Trigonal Si4Ge2CSn from first principles

Si4Ge2CSn was modelled from Si4Ge3Sn (P3m1; itself made from Ge by substitution) by replacing 33.3% of the Ge by C in an ordered pattern.

PBEsol: plane-wave DFT (Quantum ESPRESSO), gave the structure
PET-MAD-S 1.6: machine-learned potential, relaxed for itself

Computing times, on virtual CPUs of a shared server
Method | k-points | One run
PBEsol (Quantum ESPRESSO) | 10×10×3 | 2 min on 8 CPUs
rSCAN (GPAW) | 10×10×3 | not given
PET-MAD-S 1.6 | n/a | under 1 s on 1 CPU
One run is the wall time to compute the 8-atom cell from scratch, at fixed geometry with those k-points, plus any analysis of its bands, orbitals and charges, which differs between methods.

The density of states is a broadened average over interpolated bands, and can be 20% or more from the value at the Fermi level itself. The formation energy's elemental references include diamond-cubic C.

The crystal is trigonal (P3m1). Its primitive cell in fractional coordinates:
a, b, c = 3.763, 3.763, 12.749 Å; α, β, γ = 90°, 90°, 120°
Si 0 0 0.087
Si 0.6667 0.3333 0.6469
Si 0.6667 0.3333 0.8316
Si 0.3333 0.6667 0.1504
C 0 0 0.6101
Ge 0 0 0.8994
Ge 0.3333 0.6667 0.3363
Sn 0 0 0.4385

Property | Method and value
Formation energy (eV/atom) | PBEsol gives 0.411, PET-MAD-S 1.6 gives 0.417
Volume per atom (Å³) | PBEsol gives 19.54, PET-MAD-S 1.6 gives 19.73
Bulk modulus (GPa) | PET-MAD-S 1.6 gives 84
Density of states within 0.4 eV of E_F (states/eV per atom) | PBEsol gives 0.19

It has no band gap in PBEsol.

At 0 K, PET-MAD-S 1.6 finds no imaginary vibration in a supercell of 32 atoms. In PBEsol it is unstable against its elements.